Relaxed structures: Ga2SeS

In Ga2SeS, a fraction x of the Se atoms was replaced by Te. Every composition used one cell of 8 atoms with 2 of these sites, and the atoms and the lattice relaxed.

Ga2SeS (C2/m), relaxed in HSE06+D3 (VASP):
{"group": "C2/m", "cell": {"a": 16.291, "b": 3.681, "c": 6.368, "beta": 96.82}, "sites": [["Ga", "4i", 0.0756, 0, 0.027], ["Ga", "4i", 0.0756, 0.5, 0.5197], ["S", "4i", 0.1387, 0, 0.3758], ["Se", "4i", 0.1491, 0.5, 0.879]]}

Ga2SeS (C2/m), relaxed in rVV10 (our DFT code):
{"group": "C2/m", "cell": {"a": 15.969, "b": 3.761, "c": 6.503, "beta": 96.98}, "sites": [["Ga", "4i", 0.0779, 0, 0.0273], ["Ga", "4i", 0.078, 0.5, 0.5202], ["S", "4i", 0.1434, 0, 0.3764], ["Se", "4i", 0.1546, 0.5, 0.8799]]}

Ga2SeS (C2/m), relaxed in r2SCAN+D3(BJ) (our DFT code):
{"group": "C2/m", "cell": {"a": 15.99, "b": 3.678, "c": 6.36, "beta": 96.95}, "sites": [["Ga", "4i", 0.0764, 0, 0.0273], ["Ga", "4i", 0.0765, 0.5, 0.5202], ["S", "4i", 0.141, 0, 0.3766], ["Se", "4i", 0.1513, 0.5, 0.8798]]}

Ga2SeS (C2/m), relaxed in SCAN+rVV10 (VASP):
{"group": "C2/m", "cell": {"a": 16.074, "b": 3.676, "c": 6.359, "beta": 97.21}, "sites": [["Ga", "4i", 0.0757, 0, 0.0297], ["Ga", "4i", 0.076, 0.5, 0.5228], ["S", "4i", 0.1403, 0, 0.379], ["Se", "4i", 0.151, 0.5, 0.8831]]}

Ga4TeSeS2 (Cm), relaxed in HSE06+D3 (VASP):
{"group": "Cm", "cell": {"a": 16.7, "b": 3.77, "c": 6.487, "beta": 95.82}, "sites": [["Ga", "2a", 0.0714, 0, 0.0289], ["Ga", "2a", 0.0721, 0.5, 0.5119], ["Ga", "2a", 0.4245, 0.5, 0.9749], ["Ga", "2a", 0.425, 0, 0.4826], ["S", "2a", 0.1306, 0, 0.3683], ["S", "2a", 0.3656, 0.5, 0.6296], ["Se", "2a", 0.3548, 0, 0.1272], ["Te", "2a", 0.1559, 0.5, 0.8766]]}

Ga4TeSeS2 (Cm), relaxed in rVV10 (our DFT code):
{"group": "Cm", "cell": {"a": 16.376, "b": 3.852, "c": 6.623, "beta": 95.77}, "sites": [["Ga", "2a", 0.0771, 0.5, 0.5177], ["Ga", "2a", 0.0778, 0, 0.0244], ["Ga", "2a", 0.4254, 0, 0.4881], ["Ga", "2a", 0.4265, 0.5, 0.9713], ["S", "2a", 0.1386, 0, 0.3701], ["S", "2a", 0.3648, 0.5, 0.6325], ["Se", "2a", 0.1509, 0.5, 0.8722], ["Te", "2a", 0.339, 0, 0.1237]]}

Ga4TeSeS2 (Cm), relaxed in SCAN+rVV10 (VASP):
{"group": "Cm", "cell": {"a": 16.426, "b": 3.764, "c": 6.483, "beta": 96.03}, "sites": [["Ga", "2a", 0.0755, 0.5, 0.5177], ["Ga", "2a", 0.0758, 0, 0.025], ["Ga", "2a", 0.4275, 0, 0.4874], ["Ga", "2a", 0.4278, 0.5, 0.9722], ["S", "2a", 0.1363, 0, 0.3712], ["S", "2a", 0.3679, 0.5, 0.6308], ["Se", "2a", 0.1475, 0.5, 0.8733], ["Te", "2a", 0.3418, 0, 0.1224]]}

Ga2TeS (C2/m), relaxed in SCAN+rVV10 (VASP):
{"group": "C2/m", "cell": {"a": 16.875, "b": 3.854, "c": 6.595, "beta": 93.55}, "sites": [["Ga", "4i", 0.0716, 0, 0.0227], ["Ga", "4i", 0.0717, 0.5, 0.507], ["S", "4i", 0.1272, 0, 0.3567], ["Te", "4i", 0.1538, 0.5, 0.8622]]}
